Relaxed structures: Cd2AsCl

Films of Cd2AsCl with (11-20) faces were cut to different thicknesses. Each has the bulk's composition, and bare surfaces. Indices refer to the conventional cell of the ordered crystal (P3m1). The in-plane lattice was held at the bulk's, and all atoms relaxed.

The (11-20) surface of Cd2AsCl (P3m1), 4.4 Å film, relaxed in PBEsol (VASP):
8
Lattice="6.7368 0 0 0 7.6793 0 0 0 15.21" pbc="T T F"
As 0.661 4.029 5.935
Cd 2.991 4.159 6.833
Cl 4.378 6.324 7.051
Cd 0.379 2.127 7.618
Cd 0.379 5.966 7.592
Cl 4.378 2.485 8.159
Cd 2.991 0.319 8.377
As 0.661 0.189 9.275

The (11-20) surface of Cd2AsCl (P3m1), 6.6 Å film, relaxed in PBEsol (VASP):
12
Lattice="6.7368 0 0 0 7.6793 0 0 0 17.42" pbc="T T F"
As 0.652 3.62 6.159
Cd 3.004 4.144 6.834
Cl 4.339 6.308 6.852
Cd 0.379 5.999 7.046
Cd 3.147 0.066 8.71
As 0.625 0.259 8.71
Cl 4.267 2.627 8.71
Cd 0.441 2.982 8.71
Cd 0.379 5.999 10.374
Cd 3.004 4.144 10.586
Cl 4.339 6.308 10.568
As 0.652 3.62 11.261

The (11-20) surface of Cd2AsCl (P3m1), 8.8 Å film, relaxed in PBEsol (VASP):
16
Lattice="6.7368 0 0 0 7.6793 0 0 0 19.6299" pbc="T T F"
As 0.695 3.843 5.923
Cd 2.992 4.103 6.885
Cl 4.376 6.239 7.216
Cd 0.423 5.951 7.35
Cd 0.398 2.673 8.239
Cl 4.253 2.561 8.639
Cd 3.096 0.054 8.853
As 0.587 0.174 9.048
As 0.587 4.014 10.582
Cd 3.096 3.893 10.777
Cl 4.253 6.401 10.991
Cd 0.398 6.512 11.391
Cd 0.423 2.111 12.28
Cl 4.376 2.399 12.414
Cd 2.992 0.263 12.745
As 0.695 0.004 13.707
